Relaxed structures: PbI2

In PbI2, every Pb atom was replaced by Ge, Cd or Sn. Each began in the structure of PbI2, and the atoms and the lattice relaxed within its symmetry.

PbI2 (P3m1), relaxed in LDA (CP2K):
{"group": "P3m1", "cell": {"a": 4.441, "c": 20.582}, "sites": [["I", "1a", 0, 0, 0.5757], ["I", "1b", "1/3", "2/3", 0.2418], ["I", "1b", "1/3", "2/3", 0.9098], ["I", "1c", "2/3", "1/3", 0.0916], ["I", "1c", "2/3", "1/3", 0.4236], ["I", "1c", "2/3", "1/3", 0.7576], ["Pb", "1a", 0, 0, 0.0006], ["Pb", "1a", 0, 0, 0.3327], ["Pb", "1b", "1/3", "2/3", 0.6666]]}

GeI2 (P3m1), relaxed in r2SCAN+rVV10 (our DFT code):
{"group": "P3m1", "cell": {"a": 4.222, "c": 20.718}, "sites": [["Ge", "1a", 0, 0, 0.0002], ["Ge", "1a", 0, 0, 0.3331], ["Ge", "1b", "1/3", "2/3", 0.6667], ["I", "1a", 0, 0, 0.5822], ["I", "1b", "1/3", "2/3", 0.2487], ["I", "1b", "1/3", "2/3", 0.9158], ["I", "1c", "2/3", "1/3", 0.0847], ["I", "1c", "2/3", "1/3", 0.4175], ["I", "1c", "2/3", "1/3", 0.7511]]}

GeI2 (P3m1), relaxed in rVV10 (our DFT code):
{"group": "P3m1", "cell": {"a": 4.294, "c": 20.585}, "sites": [["Ge", "1a", 0, 0, 0.0003], ["Ge", "1a", 0, 0, 0.3329], ["Ge", "1b", "1/3", "2/3", 0.6667], ["I", "1a", 0, 0, 0.5798], ["I", "1b", "1/3", "2/3", 0.246], ["I", "1b", "1/3", "2/3", 0.9135], ["I", "1c", "2/3", "1/3", 0.0873], ["I", "1c", "2/3", "1/3", 0.4199], ["I", "1c", "2/3", "1/3", 0.7536]]}

GeI2 (P3m1), relaxed in LDA (CP2K):
{"group": "P3m1", "cell": {"a": 4.165, "c": 20.119}, "sites": [["Ge", "1a", 0, 0, 0.0005], ["Ge", "1a", 0, 0, 0.3328], ["Ge", "1b", "1/3", "2/3", 0.6667], ["I", "1a", 0, 0, 0.5802], ["I", "1b", "1/3", "2/3", 0.2464], ["I", "1b", "1/3", "2/3", 0.9141], ["I", "1c", "2/3", "1/3", 0.087], ["I", "1c", "2/3", "1/3", 0.4193], ["I", "1c", "2/3", "1/3", 0.7532]]}

CdI2 (P3m1), relaxed in r2SCAN+rVV10 (our DFT code):
{"group": "P3m1", "cell": {"a": 4.246, "c": 20.683}, "sites": [["Cd", "1a", 0, 0, 0.3333], ["Cd", "1a", 0, 0, 0], ["Cd", "1b", "1/3", "2/3", 0.6667], ["I", "1a", 0, 0, 0.5835], ["I", "1b", "1/3", "2/3", 0.2502], ["I", "1b", "1/3", "2/3", 0.9168], ["I", "1c", "2/3", "1/3", 0.0832], ["I", "1c", "2/3", "1/3", 0.4165], ["I", "1c", "2/3", "1/3", 0.7498]]}

SnI2 (P3m1), relaxed in r2SCAN+rVV10 (our DFT code):
{"group": "P3m1", "cell": {"a": 4.473, "c": 21.122}, "sites": [["I", "1a", 0, 0, 0.5785], ["I", "1b", "1/3", "2/3", 0.2449], ["I", "1b", "1/3", "2/3", 0.9121], ["I", "1c", "2/3", "1/3", 0.0884], ["I", "1c", "2/3", "1/3", 0.4213], ["I", "1c", "2/3", "1/3", 0.7548], ["Sn", "1a", 0, 0, 0.0002], ["Sn", "1a", 0, 0, 0.3331], ["Sn", "1b", "1/3", "2/3", 0.6667]]}

SnI2 (P3m1), relaxed in rVV10 (our DFT code):
{"group": "P3m1", "cell": {"a": 4.534, "c": 20.892}, "sites": [["I", "1a", 0, 0, 0.5757], ["I", "1b", "1/3", "2/3", 0.242], ["I", "1b", "1/3", "2/3", 0.9096], ["I", "1c", "2/3", "1/3", 0.0914], ["I", "1c", "2/3", "1/3", 0.4238], ["I", "1c", "2/3", "1/3", 0.7576], ["Sn", "1a", 0, 0, 0.0004], ["Sn", "1a", 0, 0, 0.3329], ["Sn", "1b", "1/3", "2/3", 0.6666]]}

SnI2 (P3m1), relaxed in LDA (CP2K):
{"group": "P3m1", "cell": {"a": 4.406, "c": 20.469}, "sites": [["I", "1a", 0, 0, 0.5763], ["I", "1b", "1/3", "2/3", 0.2424], ["I", "1b", "1/3", "2/3", 0.9102], ["I", "1c", "2/3", "1/3", 0.091], ["I", "1c", "2/3", "1/3", 0.4231], ["I", "1c", "2/3", "1/3", 0.757], ["Sn", "1a", 0, 0, 0.0005], ["Sn", "1a", 0, 0, 0.3328], ["Sn", "1b", "1/3", "2/3", 0.6666]]}

SnI2 (P3m1), held on the lattice of PbI2, relaxed in r2SCAN+rVV10 (our DFT code):
{"group": "P3m1", "cell": {"a": 4.56, "c": 21.186}, "sites": [["I", "1a", 0, 0, 0.5805], ["I", "1b", "1/3", "2/3", 0.247], ["I", "1b", "1/3", "2/3", 0.9141], ["I", "1c", "2/3", "1/3", 0.0864], ["I", "1c", "2/3", "1/3", 0.4192], ["I", "1c", "2/3", "1/3", 0.7528], ["Sn", "1a", 0, 0, 0.0003], ["Sn", "1a", 0, 0, 0.3331], ["Sn", "1b", "1/3", "2/3", 0.6667]]}

SnI2 (P3m1), held on the lattice of PbI2, relaxed in rVV10 (our DFT code):
{"group": "P3m1", "cell": {"a": 4.607, "c": 20.934}, "sites": [["I", "1a", 0, 0, 0.5773], ["I", "1b", "1/3", "2/3", 0.2435], ["I", "1b", "1/3", "2/3", 0.9111], ["I", "1c", "2/3", "1/3", 0.0899], ["I", "1c", "2/3", "1/3", 0.4222], ["I", "1c", "2/3", "1/3", 0.756], ["Sn", "1a", 0, 0, 0.0005], ["Sn", "1a", 0, 0, 0.3328], ["Sn", "1b", "1/3", "2/3", 0.6666]]}

SnI2 (P3m1), held on the lattice of PbI2, relaxed in LDA (CP2K):
{"group": "P3m1", "cell": {"a": 4.442, "c": 20.58}, "sites": [["I", "1a", 0, 0, 0.5774], ["I", "1b", "1/3", "2/3", 0.2435], ["I", "1b", "1/3", "2/3", 0.9114], ["I", "1c", "2/3", "1/3", 0.0899], ["I", "1c", "2/3", "1/3", 0.422], ["I", "1c", "2/3", "1/3", 0.7559], ["Sn", "1a", 0, 0, 0.0006], ["Sn", "1a", 0, 0, 0.3328], ["Sn", "1b", "1/3", "2/3", 0.6666]]}
